Relaxed structures: WCr7

One point defect at a time was put into WCr7: Cr vacancy (next to 7 Cr and 1 W); H interstitial. The perfect cell has 32 atoms. Its lattice was held, and the atoms relaxed.

WCr7 (R-3m), relaxed in r2SCAN:
{"group": "R-3m", "cell": {"a": 8.142, "c": 10.023}, "sites": [["Cr", "6c", 0, 0, 0.3788], ["Cr", "18h", 0.0036, 0.5018, 0.3731], ["Cr", "18h", 0.005, 0.5025, 0.1239], ["W", "6c", 0, 0, 0.1296]]}

WCr7 (R-3m), relaxed in PBEsol:
{"group": "R-3m", "cell": {"a": 8.099, "c": 9.969}, "sites": [["Cr", "6c", 0, 0, 0.379], ["Cr", "18h", 0.0037, 0.5018, 0.3731], ["Cr", "18h", 0.005, 0.5025, 0.1238], ["W", "6c", 0, 0, 0.1296]]}

A neutral Cr vacancy (next to 7 Cr and 1 W) in WCr7 (R-3m), 32-atom cell, relaxed in r2SCAN:
{"group": "R3m", "cell": {"a": 8.142, "c": 20.046}, "sites": [["Cr", "3a", 0, 0, 0.3097], ["Cr", "3a", 0, 0, 0.6888], ["Cr", "3a", 0, 0, 0.8106], ["Cr", "9b", 0.0029, 0.5014, 0.3139], ["Cr", "9b", 0.0036, 0.5018, 0.8134], ["Cr", "9b", 0.0056, 0.5028, 0.4385], ["Cr", "9b", 0.0088, 0.5044, 0.9367], ["Cr", "9b", 0.168, 0.3359, 0.02], ["Cr", "9b", 0.1686, 0.3372, 0.5199], ["Cr", "9b", 0.1695, 0.339, 0.395], ["Cr", "9b", 0.1704, 0.3407, 0.8944], ["W", "3a", 0, 0, 0.0695], ["W", "3a", 0, 0, 0.4351], ["W", "3a", 0, 0, 0.565], ["W", "3a", 0, 0, 0.9361]]}

A neutral Cr vacancy (next to 7 Cr and 1 W) in WCr7 (R-3m), 32-atom cell, relaxed in PBEsol:
{"group": "R3m", "cell": {"a": 8.099, "c": 19.939}, "sites": [["Cr", "3a", 0, 0, 0.3093], ["Cr", "3a", 0, 0, 0.689], ["Cr", "3a", 0, 0, 0.8104], ["Cr", "9b", 0.0034, 0.5017, 0.314], ["Cr", "9b", 0.0039, 0.5019, 0.8135], ["Cr", "9b", 0.0056, 0.5028, 0.4385], ["Cr", "9b", 0.0088, 0.5044, 0.9368], ["Cr", "9b", 0.168, 0.336, 0.02], ["Cr", "9b", 0.1687, 0.3374, 0.52], ["Cr", "9b", 0.1696, 0.3393, 0.3949], ["Cr", "9b", 0.1705, 0.341, 0.8943], ["W", "3a", 0, 0, 0.0695], ["W", "3a", 0, 0, 0.435], ["W", "3a", 0, 0, 0.5651], ["W", "3a", 0, 0, 0.9361]]}

A neutral H interstitial in WCr7 (R-3m), 32-atom cell, spin-polarized, relaxed in r2SCAN (doubtful):
33
Lattice="-8.1422 0 0 -4.0711 -7.0514 0 4.0711 -2.3504 6.6821" pbc="T T T"
Cr -10.146 -5.923 0.349
Cr -6.157 -5.866 0.367
Cr -8.168 -2.361 0.369
Cr -4.109 -2.338 0.41
H -3.086 -4.714 0.803
Cr -8.167 -7.077 1.207
W -4.105 -7.055 1.244
Cr -6.123 -3.513 1.207
Cr -2.046 -3.463 1.225
W -8.17 -4.7 2.02
Cr -4.145 -4.679 2.112
Cr -6.119 -1.188 2.061
Cr -2.082 -1.177 2.061
Cr -6.127 -5.886 2.902
Cr -2.076 -5.886 2.908
Cr -4.103 -2.345 2.862
Cr -0.026 -2.326 2.898
Cr -8.176 -7.067 3.704
Cr -6.128 -3.513 3.715
Cr -2.081 -3.512 3.713
Cr -4.102 -7.054 3.751
Cr -6.117 -8.218 4.544
Cr -2.09 -8.216 4.543
Cr -4.105 -4.723 4.555
W -0.031 -4.696 4.584
Cr -6.111 -5.886 5.392
Cr -2.09 -5.884 5.395
W -4.102 -2.352 5.359
Cr -0.024 -2.332 5.396
Cr -4.097 -7.05 6.198
Cr -0.078 -7.034 6.186
Cr -2.049 -3.54 6.237
Cr 1.99 -3.528 6.236

A neutral H interstitial in WCr7 (R-3m), 32-atom cell, spin-polarized, relaxed in PBEsol:
33
Lattice="-8.0988 0 0 -4.0494 -7.0137 0 4.0494 -2.3379 6.6462" pbc="T T T"
Cr -10.069 -5.908 0.332
Cr -6.131 -5.832 0.358
Cr -8.122 -2.355 0.357
Cr -4.09 -2.321 0.419
H -3.065 -4.723 0.814
Cr -8.122 -7.051 1.197
Cr -6.08 -3.483 1.2
Cr -2.049 -3.429 1.209
W -4.082 -7.014 1.254
W -8.128 -4.674 1.992
Cr -4.133 -4.641 2.116
Cr -6.078 -1.192 2.059
Cr -2.083 -1.176 2.054
Cr -4.083 -2.327 2.836
Cr -6.092 -5.859 2.896
Cr -2.071 -5.859 2.903
Cr -0.027 -2.304 2.888
Cr -8.132 -7.035 3.675
Cr -4.08 -7.018 3.742
Cr -6.089 -3.491 3.691
Cr -2.078 -3.49 3.686
Cr -6.072 -8.166 4.516
Cr -2.091 -8.165 4.513
Cr -4.086 -4.709 4.531
W -0.03 -4.667 4.574
W -4.08 -2.337 5.314
Cr -6.067 -5.862 5.365
Cr -2.09 -5.859 5.367
Cr -0.016 -2.306 5.364
Cr -4.072 -7.011 6.151
Cr -0.083 -6.98 6.153
Cr -2.032 -3.527 6.208
Cr 1.972 -3.506 6.206
